Relaxed structures: TeSe3O

Hydrostatic pressure was applied to TeSe3O. The atoms and the lattice relaxed at each pressure.

TeSe3O (P1), at 1 GPa, relaxed in PBEsol (VASP):
10
Lattice="-4.0205 -0.0036 -0.0118 0.3422 -6.1426 -0.0011 1.5435 1.8518 9.2418" pbc="T T T"
O -1.202 -4.85 0.041
Se -1.536 -1.841 0.592
Se -2.788 -5.449 2.333
Se 0.305 -2.792 3.114
Se -0.382 -0.601 3.812
Se -2.07 -3.495 4.792
Se 0.359 -4.25 6.452
Te 0.267 -1.735 7.734
O -1.69 -2.043 8.072
Te -2.056 -4.232 9.104

TeSe3O (P1), at 2 GPa, relaxed in PBEsol (VASP):
10
Lattice="-3.9963 -0.0072 -0.0199 0.3341 -6.0772 -0.0119 1.5553 1.8513 9.0895" pbc="T T T"
O -1.212 -4.786 0.031
Se -1.541 -1.828 0.588
Se -2.759 -5.383 2.296
Se 0.302 -2.765 3.037
Se -0.372 -0.589 3.808
Se -2.012 -3.477 4.69
Se 0.354 -4.228 6.335
Te 0.281 -1.671 7.563
O -1.679 -1.985 7.904
Te -2.025 -4.165 8.924

TeSe3O (P1), at 4 GPa, relaxed in PBEsol (VASP):
10
Lattice="-3.9593 -0.0087 -0.0327 0.3281 -5.9748 -0.0329 1.5725 1.8557 8.8749" pbc="T T T"
O -1.216 -4.688 0.012
Se -1.548 -1.807 0.583
Se -2.707 -5.278 2.234
Se 0.299 -2.719 2.928
Se -0.364 -0.568 3.795
Se -1.921 -3.431 4.543
Se 0.347 -4.18 6.166
Te 0.304 -1.57 7.314
O -1.65 -1.89 7.661
Te -1.969 -4.057 8.663
